Relaxed structures: Lu4Sb2BiAs

The Sb and As atoms of Lu4Sb2BiAs were arranged in different patterns on the sites that they share. All patterns used one cell of 16 atoms with 6 of these sites, and the atoms and the lattice relaxed.

Lu4Sb2BiAs (R-3m), R-3m order with 40% unlike pairs, relaxed in r2SCAN:
{"group": "R-3m", "cell": {"a": 4.228, "c": 41.919}, "sites": [["As", "3a", 0, 0, 0], ["Bi", "3b", 0, 0, 0.5], ["Lu", "6c", 0, 0, 0.1221], ["Lu", "6c", 0, 0, 0.3704], ["Sb", "6c", 0, 0, 0.2531]]}

Lu4Sb2BiAs (R-3m), R-3m order with 40% unlike pairs, relaxed in PBEsol:
{"group": "R-3m", "cell": {"a": 4.167, "c": 41.601}, "sites": [["As", "3a", 0, 0, 0], ["Bi", "3b", 0, 0, 0.5], ["Lu", "6c", 0, 0, 0.1216], ["Lu", "6c", 0, 0, 0.37], ["Sb", "6c", 0, 0, 0.2534]]}

Lu4Sb2BiAs (R3m), R3m order with 30% unlike pairs, relaxed in PBEsol:
{"group": "R3m", "cell": {"a": 4.169, "c": 83.159}, "sites": [["As", "3a", 0, 0, 0.8751], ["As", "3a", 0, 0, 0.9994], ["Bi", "3a", 0, 0, 0.2494], ["Bi", "3a", 0, 0, 0.7494], ["Lu", "3a", 0, 0, 0.0602], ["Lu", "3a", 0, 0, 0.1898], ["Lu", "3a", 0, 0, 0.3144], ["Lu", "3a", 0, 0, 0.4385], ["Lu", "3a", 0, 0, 0.5599], ["Lu", "3a", 0, 0, 0.6844], ["Lu", "3a", 0, 0, 0.8142], ["Lu", "3a", 0, 0, 0.9385], ["Sb", "3a", 0, 0, 0.1261], ["Sb", "3a", 0, 0, 0.3727], ["Sb", "3a", 0, 0, 0.5018], ["Sb", "3a", 0, 0, 0.6261]]}

Lu4Sb2BiAs (R-3m), R-3m order with 20% unlike pairs, relaxed in r2SCAN:
{"group": "R-3m", "cell": {"a": 4.23, "c": 83.785}, "sites": [["As", "6c", 0, 0, 0.3735], ["Bi", "6c", 0, 0, 0.2524], ["Lu", "6c", 0, 0, 0.0584], ["Lu", "6c", 0, 0, 0.1879], ["Lu", "6c", 0, 0, 0.3121], ["Lu", "6c", 0, 0, 0.4363], ["Sb", "3a", 0, 0, 0], ["Sb", "3b", 0, 0, 0.5], ["Sb", "6c", 0, 0, 0.1242]]}

Lu4Sb2BiAs (R-3m), R-3m order with 20% unlike pairs, relaxed in PBEsol:
{"group": "R-3m", "cell": {"a": 4.172, "c": 83.048}, "sites": [["As", "6c", 0, 0, 0.3733], ["Bi", "6c", 0, 0, 0.2525], ["Lu", "6c", 0, 0, 0.0581], ["Lu", "6c", 0, 0, 0.1878], ["Lu", "6c", 0, 0, 0.3121], ["Lu", "6c", 0, 0, 0.4365], ["Sb", "3a", 0, 0, 0], ["Sb", "3b", 0, 0, 0.5], ["Sb", "6c", 0, 0, 0.1242]]}

Lu4Sb2BiAs (R3m), R3m order with 20% unlike pairs, relaxed in r2SCAN:
{"group": "R3m", "cell": {"a": 4.229, "c": 41.901}, "sites": [["As", "3a", 0, 0, 0.7493], ["Bi", "3a", 0, 0, 0.4977], ["Lu", "3a", 0, 0, 0.1194], ["Lu", "3a", 0, 0, 0.3785], ["Lu", "3a", 0, 0, 0.6268], ["Lu", "3a", 0, 0, 0.8753], ["Sb", "3a", 0, 0, 0.0023], ["Sb", "3a", 0, 0, 0.2508]]}

Lu4Sb2BiAs (R3m), R3m order with 20% unlike pairs, relaxed in PBEsol:
{"group": "R3m", "cell": {"a": 4.169, "c": 41.573}, "sites": [["As", "3a", 0, 0, 0.7491], ["Bi", "3a", 0, 0, 0.4976], ["Lu", "3a", 0, 0, 0.1186], ["Lu", "3a", 0, 0, 0.3786], ["Lu", "3a", 0, 0, 0.6272], ["Lu", "3a", 0, 0, 0.8755], ["Sb", "3a", 0, 0, 0.0024], ["Sb", "3a", 0, 0, 0.251]]}
